Computed properties of Sn4S5Se3 (P3m1)

The starting structure is that of SnS2 (P-3m1), with 3/8 of the S replaced by Se in one ordered arrangement.

Structure relaxed by PBE+D3(BJ) in the program GPAW. Also run on that structure: the hybrid HSE06 (VASP). Relaxed separately: the machine-learned potential PET-OMat-S+D3(BJ).

Computing times, on virtual CPUs of a shared server
Method | k-points | One run
PBE+D3(BJ) (GPAW) | 7×7×1 | 3.7 min on 4 CPUs
r2SCAN (VASP) | 7×7×1 | not given
HSE06 (VASP) | 4×4×1 | not given
PET-OMat-S+D3(BJ) | n/a | under 1 s on 1 CPU
One run is the wall time to compute the 12-atom cell from scratch, at fixed geometry with those k-points, plus any analysis of its bands, orbitals and charges, which differs between methods.

The HSE06 k-mesh misses a band edge, which was reached by a step of 0.12 eV along the PBE+D3(BJ) bands. The formation energy's elemental references include the S8 molecule.

The crystal is trigonal (P3m1). Its primitive cell in extended XYZ format, in Å:
12
Lattice="3.7284 0 0 -1.8642 3.2289 0 0 0 23.4619" pbc="T T T"
S 1.864 1.076 1.572
S 0 0 4.335
S 1.864 1.076 7.244
S 0 0 16.179
S 1.864 1.076 19.091
Se 0 0 10.089
Se 1.864 1.076 13.337
Se 0 0 21.954
Sn 0 2.153 0.109
Sn 0 2.153 5.786
Sn 0 2.153 11.712
Sn 0 2.153 17.634

At 0 K, PET-OMat-S+D3(BJ) finds no imaginary vibration in a supercell of 48 atoms.

Property | PBE+D3(BJ) | HSE06 | PET-OMat-S+D3(BJ)
Band gap (eV) | 0.54 | 1.21 | n/a
Formation energy (eV/atom) | −0.477 | n/a | −0.472
Volume per atom (Å³) | 23.54 | n/a | 23.83
Bulk modulus (GPa) | n/a | n/a | 33

In PBE+D3(BJ) the gap is indirect; the valence edge is mainly Se p; the conduction edge is mainly Sn s and S p.

The measured band gap is 1.81 eV (Yu et al., 2015; the middle of 3 reports; on samples of about this composition whose sites are disordered), while HSE06 gives 1.21 eV.